Tetragonal Mg2CdZnS4 from first principles

The starting structure is that of CdS (F-43m), with 1/2 of the Cd replaced by Mg and 1/4 of the Cd replaced by Zn in one ordered arrangement.

The geometry is from PBE (VASP, 450 eV cutoff) under symmetry constraints. Single-point runs followed with the hybrid HSE06@PBE (GPAW) and mBJ (VASP). Values from the machine-learned potential PET-MAD-S 1.6 follow a separate relaxation.

Computing times, on virtual CPUs of a shared server
Method | k-points | One run
PBE (VASP) | 7×7×7 | not given
mBJ (VASP) | 7×7×7 | not given
HSE06@PBE (GPAW) | 4×4×4 | 4.7 min on 4 CPUs
PET-MAD-S 1.6 | n/a | under 1 s on 1 CPU
One run is the wall time to compute the 8-atom cell from scratch, at fixed geometry with those k-points, plus any analysis of its bands, orbitals and charges, which differs between methods.

The formation energy's elemental references include the S8 molecule.

Band gap (eV): PBE gives 2.28, HSE06@PBE gives 3.28, mBJ gives 3.75
Formation energy (eV/atom): PBE gives −1.064, PET-MAD-S 1.6 gives −1.298
Volume per atom (Å³): PBE gives 22.98, PET-MAD-S 1.6 gives 22.45
Mean static permittivity: PBE gives 8.1
Bulk modulus (GPa): PBE gives 58, PET-MAD-S 1.6 gives 63
Harmonic-mean electron mass (m_e): PBE gives 0.211, mBJ gives 0.305
Harmonic-mean hole mass (m_e): PBE gives 0.51, mBJ gives 0.73
Long-wavelength refractive index: PBE gives 2.22
Shear modulus (GPa): PBE gives 22, PET-MAD-S 1.6 gives 22
Debye temperature from elasticity (K): PBE gives 305, PET-MAD-S 1.6 gives 309

In PBE the gap is direct; the valence edge is mainly S p.

At 0 K, PBE finds no imaginary vibration at the zone centre.

{"space_group": "I-42m (No. 121)", "abc_angstrom": [5.712, 5.712, 11.27], "angles": [90, 90, 90], "sites": [["Mg", "4d", 0, 0.5, 0.25], ["S", "8i", 0.235, 0.235, 0.1257], ["Zn", "2a", 0, 0, 0], ["Cd", "2b", 0, 0, 0.5]]}

Mg has 4 S at 2.46 Å; Zn has 4 S at 2.37 Å; Cd has 4 S at 2.57 Å.